Relaxed structures: NiSi

In NiSi, every Ni atom was replaced by Mo, Ru or Pt. Each began in the structure of NiSi, and the atoms and the lattice relaxed within its symmetry.

RuSi (P213), held on the lattice of NiSi, relaxed in PBE (VASP):
{"group": "P2_13", "cell": {"a": 4.518}, "sites": [["Ru", "4a", 0.1394, 0.1394, 0.1394], ["Si", "4a", 0.1581, 0.3419, 0.6581]]}
